Relaxed structures: Cu

Films of Cu with (10-11) faces were cut to different thicknesses. Each has the bulk's composition, and bare surfaces. The in-plane lattice was held at the bulk's, and all atoms relaxed.

Cu (P63/mmc), relaxed in PBEsol (SIESTA):
{"group": "P6_3/mmc", "cell": {"a": 2.505, "c": 4.131}, "sites": [["Cu", "2c", "1/3", "2/3", 0.25]]}

The (10-11) surface of Cu (P63/mmc), 3.9 Å film, relaxed in PBE (GPAW):
4
Lattice="2.5655 0 0 -1.2827 4.7899 0 0 0 15.2964" pbc="T T F"
Cu 0 1.609 6.541
Cu 0 4.18 6.845
Cu 1.283 2.671 8.452
Cu 0 0.452 8.755

The (10-11) surface of Cu (P63/mmc), 3.9 Å film, relaxed in PBEsol (SIESTA):
4
Lattice="2.5041 0 0 -1.252 4.666 0 0 0 15.2964" pbc="T T F"
Cu 0 1.577 6.563
Cu 0 4.072 6.856
Cu 1.252 2.602 8.44
Cu 0 0.431 8.733

The (10-11) surface of Cu (P63/mmc), 5.9 Å film, relaxed in PBE (GPAW):
6
Lattice="2.5655 0 0 -1.2827 4.7899 0 0 0 17.2647" pbc="T T F"
Cu 0 1.593 6.576
Cu 0 4.178 6.815
Cu 1.283 2.681 8.454
Cu 0 0.411 8.81
Cu 0 3.704 10.45
Cu 1.283 1.499 10.689

The (10-11) surface of Cu (P63/mmc), 5.9 Å film, relaxed in PBEsol (SIESTA):
6
Lattice="2.5041 0 0 -1.252 4.666 0 0 0 17.2647" pbc="T T F"
Cu 0 1.567 6.617
Cu 0 4.067 6.854
Cu 1.252 2.61 8.472
Cu 0 0.402 8.793
Cu 0 3.611 10.41
Cu 1.252 1.445 10.648

The (10-11) surface of Cu (P63/mmc), 7.9 Å film, relaxed in PBE (GPAW):
8
Lattice="2.5655 0 0 -1.2827 4.7899 0 0 0 19.2331" pbc="T T F"
Cu 0 1.597 6.564
Cu 0 4.178 6.823
Cu 1.283 2.668 8.466
Cu 0 0.427 8.801
Cu 0 3.696 10.432
Cu 1.283 1.455 10.767
Cu 1.283 4.735 12.41
Cu 0 2.525 12.669

The (10-11) surface of Cu (P63/mmc), 7.9 Å film, relaxed in PBEsol (SIESTA):
8
Lattice="2.5041 0 0 -1.252 4.666 0 0 0 19.2331" pbc="T T F"
Cu 0 1.569 6.633
Cu 0 4.068 6.891
Cu 1.252 2.6 8.504
Cu 0 0.415 8.816
Cu 0 3.601 10.417
Cu 1.252 1.416 10.729
Cu 1.252 4.614 12.343
Cu 0 2.447 12.6

The (10-11) surface of Cu (P63/mmc), 9.8 Å film, relaxed in PBE (GPAW):
10
Lattice="2.5655 0 0 -1.2827 4.7899 0 0 0 21.2014" pbc="T T F"
Cu 0 1.59 6.57
Cu 0 4.169 6.823
Cu 1.283 2.665 8.463
Cu 0 0.416 8.803
Cu 0 3.685 10.45
Cu 1.283 1.469 10.751
Cu 1.283 4.737 12.398
Cu 0 2.488 12.738
Cu 1.283 0.984 14.378
Cu 1.283 3.563 14.631

The (10-11) surface of Cu (P63/mmc), 9.8 Å film, relaxed in PBEsol (SIESTA):
10
Lattice="2.5041 0 0 -1.252 4.666 0 0 0 21.2014" pbc="T T F"
Cu 0 1.561 6.663
Cu 0 4.057 6.915
Cu 1.252 2.596 8.526
Cu 0 0.405 8.842
Cu 0 3.593 10.456
Cu 1.252 1.427 10.745
Cu 1.252 4.615 12.359
Cu 0 2.424 12.675
Cu 1.252 0.963 14.286
Cu 1.252 3.459 14.538
